Relaxed structures: CaMgLaGa

In CaMgLaGa, every Mg atom was replaced by Al, Ag or In. Each began in the structure of CaMgLaGa, and the atoms and the lattice relaxed within its symmetry.

CaMgLaGa (F-43m), relaxed in r2SCAN (our DFT code):
{"group": "F-43m", "cell": {"a": 7.636}, "sites": [["Ca", "4a", 0, 0, 0], ["Ga", "4d", 0.25, 0.25, 0.75], ["La", "4b", 0, 0, 0.5], ["Mg", "4c", 0.25, 0.25, 0.25]]}

CaMgLaGa (F-43m), relaxed in PBEsol (our DFT code):
{"group": "F-43m", "cell": {"a": 7.536}, "sites": [["Ca", "4a", 0, 0, 0], ["Ga", "4d", 0.25, 0.25, 0.75], ["La", "4b", 0, 0, 0.5], ["Mg", "4c", 0.25, 0.25, 0.25]]}

CaMgLaGa (F-43m), relaxed in PBEsol+D3 (GPAW):
{"group": "F-43m", "cell": {"a": 7.472}, "sites": [["Ca", "4a", 0, 0, 0], ["Ga", "4d", 0.25, 0.25, 0.75], ["La", "4b", 0, 0, 0.5], ["Mg", "4c", 0.25, 0.25, 0.25]]}

CaMgLaGa (F-43m), relaxed in LAK (VASP):
{"group": "F-43m", "cell": {"a": 7.734}, "sites": [["Ca", "4a", 0, 0, 0], ["Ga", "4d", 0.25, 0.25, 0.75], ["La", "4b", 0, 0, 0.5], ["Mg", "4c", 0.25, 0.25, 0.25]]}

CaMgLaGa (F-43m), relaxed in OFR2 (VASP):
{"group": "F-43m", "cell": {"a": 7.552}, "sites": [["Ca", "4a", 0, 0, 0], ["Ga", "4d", 0.25, 0.25, 0.75], ["La", "4b", 0, 0, 0.5], ["Mg", "4c", 0.25, 0.25, 0.25]]}

CaMgLaGa (F-43m), relaxed in vdW-DF-C09 (SIESTA):
{"group": "F-43m", "cell": {"a": 7.551}, "sites": [["Ca", "4a", 0, 0, 0], ["Ga", "4d", 0.25, 0.25, 0.75], ["La", "4b", 0, 0, 0.5], ["Mg", "4c", 0.25, 0.25, 0.25]]}

CaAlLaGa (F-43m), relaxed in PBEsol (our DFT code):
{"group": "F-43m", "cell": {"a": 7.388}, "sites": [["Al", "4c", 0.25, 0.25, 0.25], ["Ca", "4a", 0, 0, 0], ["Ga", "4d", 0.25, 0.25, 0.75], ["La", "4b", 0, 0, 0.5]]}

CaAlLaGa (F-43m), relaxed in PBEsol+D3 (GPAW):
{"group": "F-43m", "cell": {"a": 7.331}, "sites": [["Al", "4c", 0.25, 0.25, 0.25], ["Ca", "4a", 0, 0, 0], ["Ga", "4d", 0.25, 0.25, 0.75], ["La", "4b", 0, 0, 0.5]]}

CaAlLaGa (F-43m), relaxed in LAK (VASP):
{"group": "F-43m", "cell": {"a": 7.567}, "sites": [["Al", "4c", 0.25, 0.25, 0.25], ["Ca", "4a", 0, 0, 0], ["Ga", "4d", 0.25, 0.25, 0.75], ["La", "4b", 0, 0, 0.5]]}

CaAlLaGa (F-43m), relaxed in OFR2 (VASP):
{"group": "F-43m", "cell": {"a": 7.411}, "sites": [["Al", "4c", 0.25, 0.25, 0.25], ["Ca", "4a", 0, 0, 0], ["Ga", "4d", 0.25, 0.25, 0.75], ["La", "4b", 0, 0, 0.5]]}

CaAlLaGa (F-43m), relaxed in vdW-DF-C09 (SIESTA):
{"group": "F-43m", "cell": {"a": 7.435}, "sites": [["Al", "4c", 0.25, 0.25, 0.25], ["Ca", "4a", 0, 0, 0], ["Ga", "4d", 0.25, 0.25, 0.75], ["La", "4b", 0, 0, 0.5]]}

CaAgLaGa (F-43m), relaxed in PBEsol (our DFT code):
{"group": "F-43m", "cell": {"a": 7.376}, "sites": [["Ag", "4c", 0.25, 0.25, 0.25], ["Ca", "4a", 0, 0, 0], ["Ga", "4d", 0.25, 0.25, 0.75], ["La", "4b", 0, 0, 0.5]]}

CaAgLaGa (F-43m), relaxed in PBEsol+D3 (GPAW):
{"group": "F-43m", "cell": {"a": 7.331}, "sites": [["Ag", "4c", 0.25, 0.25, 0.25], ["Ca", "4a", 0, 0, 0], ["Ga", "4d", 0.25, 0.25, 0.75], ["La", "4b", 0, 0, 0.5]]}

CaAgLaGa (F-43m), relaxed in LAK (VASP):
{"group": "F-43m", "cell": {"a": 7.611}, "sites": [["Ag", "4c", 0.25, 0.25, 0.25], ["Ca", "4a", 0, 0, 0], ["Ga", "4d", 0.25, 0.25, 0.75], ["La", "4b", 0, 0, 0.5]]}

CaAgLaGa (F-43m), relaxed in OFR2 (VASP):
{"group": "F-43m", "cell": {"a": 7.387}, "sites": [["Ag", "4c", 0.25, 0.25, 0.25], ["Ca", "4a", 0, 0, 0], ["Ga", "4d", 0.25, 0.25, 0.75], ["La", "4b", 0, 0, 0.5]]}

CaAgLaGa (F-43m), relaxed in vdW-DF-C09 (SIESTA):
{"group": "F-43m", "cell": {"a": 7.358}, "sites": [["Ag", "4c", 0.25, 0.25, 0.25], ["Ca", "4a", 0, 0, 0], ["Ga", "4d", 0.25, 0.25, 0.75], ["La", "4b", 0, 0, 0.5]]}

CaInLaGa (F-43m), relaxed in PBEsol+D3 (GPAW):
{"group": "F-43m", "cell": {"a": 7.472}, "sites": [["Ca", "4a", 0, 0, 0], ["Ga", "4d", 0.25, 0.25, 0.75], ["In", "4c", 0.25, 0.25, 0.25], ["La", "4b", 0, 0, 0.5]]}

CaInLaGa (F-43m), relaxed in LAK (VASP):
{"group": "F-43m", "cell": {"a": 7.779}, "sites": [["Ca", "4a", 0, 0, 0], ["Ga", "4d", 0.25, 0.25, 0.75], ["In", "4c", 0.25, 0.25, 0.25], ["La", "4b", 0, 0, 0.5]]}

CaInLaGa (F-43m), relaxed in OFR2 (VASP):
{"group": "F-43m", "cell": {"a": 7.553}, "sites": [["Ca", "4a", 0, 0, 0], ["Ga", "4d", 0.25, 0.25, 0.75], ["In", "4c", 0.25, 0.25, 0.25], ["La", "4b", 0, 0, 0.5]]}

CaInLaGa (F-43m), relaxed in vdW-DF-C09 (SIESTA):
{"group": "F-43m", "cell": {"a": 7.58}, "sites": [["Ca", "4a", 0, 0, 0], ["Ga", "4d", 0.25, 0.25, 0.75], ["In", "4c", 0.25, 0.25, 0.25], ["La", "4b", 0, 0, 0.5]]}

CaAlLaGa (F-43m), held on the lattice of CaMgLaGa, relaxed in r2SCAN (our DFT code):
{"group": "F-43m", "cell": {"a": 7.636}, "sites": [["Al", "4c", 0.25, 0.25, 0.25], ["Ca", "4a", 0, 0, 0], ["Ga", "4d", 0.25, 0.25, 0.75], ["La", "4b", 0, 0, 0.5]]}

CaAlLaGa (F-43m), held on the lattice of CaMgLaGa, relaxed in PBEsol (our DFT code):
{"group": "F-43m", "cell": {"a": 7.536}, "sites": [["Al", "4c", 0.25, 0.25, 0.25], ["Ca", "4a", 0, 0, 0], ["Ga", "4d", 0.25, 0.25, 0.75], ["La", "4b", 0, 0, 0.5]]}

CaAlLaGa (F-43m), held on the lattice of CaMgLaGa, relaxed in PBEsol+D3 (GPAW):
{"group": "F-43m", "cell": {"a": 7.472}, "sites": [["Al", "4c", 0.25, 0.25, 0.25], ["Ca", "4a", 0, 0, 0], ["Ga", "4d", 0.25, 0.25, 0.75], ["La", "4b", 0, 0, 0.5]]}

CaAlLaGa (F-43m), held on the lattice of CaMgLaGa, relaxed in LAK (VASP):
{"group": "F-43m", "cell": {"a": 7.734}, "sites": [["Al", "4c", 0.25, 0.25, 0.25], ["Ca", "4a", 0, 0, 0], ["Ga", "4d", 0.25, 0.25, 0.75], ["La", "4b", 0, 0, 0.5]]}

CaAlLaGa (F-43m), held on the lattice of CaMgLaGa, relaxed in OFR2 (VASP):
{"group": "F-43m", "cell": {"a": 7.553}, "sites": [["Al", "4c", 0.25, 0.25, 0.25], ["Ca", "4a", 0, 0, 0], ["Ga", "4d", 0.25, 0.25, 0.75], ["La", "4b", 0, 0, 0.5]]}

CaAlLaGa (F-43m), held on the lattice of CaMgLaGa, relaxed in vdW-DF-C09 (SIESTA):
{"group": "F-43m", "cell": {"a": 7.551}, "sites": [["Al", "4c", 0.25, 0.25, 0.25], ["Ca", "4a", 0, 0, 0], ["Ga", "4d", 0.25, 0.25, 0.75], ["La", "4b", 0, 0, 0.5]]}
